Relaxed structures: Cd3S2Se

In Cd3S2Se, every Cd atom was replaced by Mg, Zn or Hg. Each began in the structure of Cd3S2Se, and the atoms and the lattice relaxed within its symmetry.

Hg3S2Se (P3m1), held on the lattice of Cd3S2Se, relaxed in PBEsol (VASP):
{"group": "P3m1", "cell": {"a": 4.182, "c": 10.26}, "sites": [["Hg", "1a", 0, 0, 0.9902], ["Hg", "1b", "1/3", "2/3", 0.3441], ["Hg", "1c", "2/3", "1/3", 0.6663], ["S", "1b", "1/3", "2/3", 0.589], ["S", "1c", "2/3", "1/3", 0.9133], ["Se", "1a", 0, 0, 0.2469]]}
